Computed properties of Ni4CuAgPb2 (Pmm2)

Ni4CuAgPb2 was modelled from Ni2CuSn (Pmmn) by replacing Sn by Pb, then making a 1 + 1 superlattice of Cu and Ag (100) planes (on the ordered crystal's own axes).

How was it computed?
VASP relaxed the cell in r2SCAN, with PBE PAW potentials (Ni, Cu, Ag, Pb_d), a 500 eV cutoff, Gaussian smearing of 0.1 eV. A copy was also relaxed with PBEsol (VASP) and the machine-learned potential MACE-MPA-0.

Computing times, on virtual CPUs of a shared Intel Xeon server
Method | k-points | One run
r2SCAN (VASP) | 9×9×7 | not given
r2SCAN (GPAW) | 9×9×7 | 8.7 min on 8 CPUs
PBEsol (VASP) | 9×9×7 | not given
MACE-MPA-0 | n/a | under 1 s on 1 CPU
One run is the wall time to compute the 8-atom cell from scratch, at fixed geometry with those k-points, plus any analysis of its bands, orbitals and charges, which differs between methods.

The properties listed below are for a state with no moment on Ni. The density of states is a broadened average over interpolated bands, and can be 20% or more from the value at the Fermi level itself.

What does the calculation predict?
Method | Formation energy (eV/atom) | Volume per atom (Å³) | Bulk modulus (GPa) | Density of states within 0.4 eV of E_F (states/eV per atom)
r2SCAN | 0.203 | 14.51 | n/a | 0.61
PBEsol | 0.152 | 14.26 | n/a | 0.63
MACE-MPA-0 | 0.184 | 15.03 | 103 | n/a

It has no band gap in r2SCAN, and the states at the Fermi level are mainly Ni d. The force field EAM has no result, as it relaxes the crystal to another structure.

What is known of its stability?
At 0 K, MACE-MPA-0 finds no imaginary vibration in a supercell of 64 atoms. In r2SCAN it is unstable against its elements.

Where are the atoms?
The crystal is orthorhombic (Pmm2). Its primitive cell in extended XYZ format, in Å:
8
Lattice="0 0 -4.3642 0 -4.4172 0 -6.0235 0 0" pbc="T T T"
Ni -1.414 -3.456 -2.182
Ni -1.415 -0.943 0
Ni -4.609 -3.456 -2.182
Ni -4.609 -0.943 0
Ag -3.012 -1.174 -2.182
Cu 0 -3.235 0
Pb 0 -1.247 -2.182
Pb -3.012 -3.214 0